Sr2ZnAsBi (P21/m)

This crystal was built from Sr2ZnPBi (P21/m) by replacing P by As.

The geometry is from r2SCAN (our DFT code, 500 eV cutoff) under symmetry constraints. Single-point runs followed with the hybrid HSE06 (our DFT code).

Computing times, on virtual CPUs of a shared AMD EPYC server
Method | k-points | One run
r2SCAN (our DFT code) | 4×6×3 | 71 s on 1 CPU
TASK (GPAW) | 4×6×3 | not given
r2SCAN+D3(BJ) (our DFT code) | 4×6×3 | 71 s on 2 CPUs
M06-SX (VASP) | 2×3×2 | not given
HSE06 (our DFT code) | 2×3×2 | 72 s on 1 CPU
One run is the wall time to compute the 10-atom cell from scratch, at fixed geometry with those k-points, plus any analysis of its bands, orbitals and charges, which differs between methods.

Spin-orbit coupling is left out of the properties listed below, though the crystal holds Bi. For the thermal conductivity, force constants were fitted to randomly displaced supercells, with k-meshes of their own, for the phonons' Boltzmann equation with three-phonon, four-phonon and isotope scattering. The crystal is perfect, ordered and at its 0 K volume, and conduction and scattering by electrons are left out. With r2SCAN or PBEsol, half of about 90 measured crystals came within a fifth and nine in ten within a factor of 2, not counting the softest and most anharmonic, for which no value is given. Heat that tunnels between modes is added, by Wigner's formula. A random alloy can conduct several times less than an ordered one, and tens of times less if its masses differ widely. A learned potential lacks long-range dipole forces, and is typically 10 to 25% from DFT.

Property | r2SCAN | HSE06
Band gap (eV) | 0.51 | 0.66
Formation energy (eV/atom) | −0.990 | n/a
Volume per atom (Å³) | 32.17 | n/a
Mean lattice thermal conductivity at 300 K (W/(m K)) | 1.38 | n/a

In r2SCAN the gap is direct; the valence edge is mainly Bi p and As p. TASK in the program GPAW disagrees on the band gap, giving 1.23 eV. PBEsol in our DFT code disagrees on the band gap, giving 0.08 eV.

At 0 K, r2SCAN finds no imaginary vibration at the zone centre.

The crystal is monoclinic (P21/m). Its primitive cell in fractional coordinates:
a, b, c = 7.74, 4.543, 9.555 Å; α, β, γ = 90°, 106.75°, 90°
As 0.8276 0.75 0.8226
As 0.1724 0.25 0.1774
Zn 0.5113 0.75 0.7383
Zn 0.4887 0.25 0.2617
Sr 0.1953 0.75 0.3969
Sr 0.8047 0.25 0.6031
Sr 0.2276 0.75 0.9722
Sr 0.7724 0.25 0.0278
Bi 0.6967 0.75 0.3011
Bi 0.3033 0.25 0.6989